Computed properties of InGa2AlP3Sb (Cm)

InGa2AlP3Sb was modelled from In3AlP3Sb (R3m; itself made from InP by substitution) by replacing 66.7% of the In by Ga in an ordered pattern.

Method
Structure relaxed by HSE06 in our DFT code. Relaxed separately: r2SCAN (our DFT code) and the machine-learned potential PET-OMAD-S.

Computing times, on virtual CPUs of a shared Intel Xeon server
Method | k-points | One run
HSE06 (our DFT code) | 5×5×5 | 5.6 min on 2 CPUs
r2SCAN (our DFT code) | 5×5×5 | 2.6 min on 2 CPUs
r2SCAN+D3(BJ) (VASP) | 5×5×5 | not given
HISS (our DFT code) | 3×3×3 | 3.7 min on 1 CPU
PET-OMAD-S | n/a | under 1 s on 1 CPU
One run is the wall time to compute the 8-atom cell from scratch, at fixed geometry with those k-points, plus any analysis of its bands, orbitals and charges, which differs between methods. Semilocal runs correct the energies, forces and stresses of HISS (our DFT code) for a coarse k-mesh, and a single run's time leaves them out.

Spin-orbit coupling is left out of the properties listed below, though the crystal holds Sb. The formation energy's elemental references include orthorhombic P.

Properties
Band gap (eV): HSE06 gives 1.02, r2SCAN gives 0.73
Formation energy (eV/atom): HSE06 gives −0.382, r2SCAN gives −0.391, PET-OMAD-S gives −0.261
Volume per atom (Å³): HSE06 gives 23.68, r2SCAN gives 23.65, PET-OMAD-S gives 23.39
Bulk modulus (GPa): PET-OMAD-S gives 67

In HSE06 the gap is direct. SG4 typically makes a semiconductor's gap 1.2 eV too narrow. SG4 in the program VASP disagrees on the band gap, giving 0.40 eV. PBEsol in our DFT code disagrees on the band gap, giving 0.41 eV.

Stability
At 0 K, HSE06 finds no imaginary vibration at the zone centre. Its HSE06 energy of mixing from In3AlP3Sb and Ga3AlP3Sb in the R3m structure is +14 meV/atom.

Structure
The crystal is monoclinic (Cm). Its primitive cell in POSCAR format:
InGa2AlP3Sb
1.0
4.0605 2.3443 3.3341
-4.0498 2.3534 3.3148
0.0132 -4.684 3.3148
Al P Ga In Sb
1 3 2 1 1
Direct
0.4854 0.4859 0.4859
0.2416 0.7397 0.2595
0.7619 0.2597 0.2597
0.2416 0.2595 0.7397
0.0115 0.4901 0.0126
0.0115 0.0126 0.4901
0.4888 0.013 0.013
0.7577 0.7394 0.7394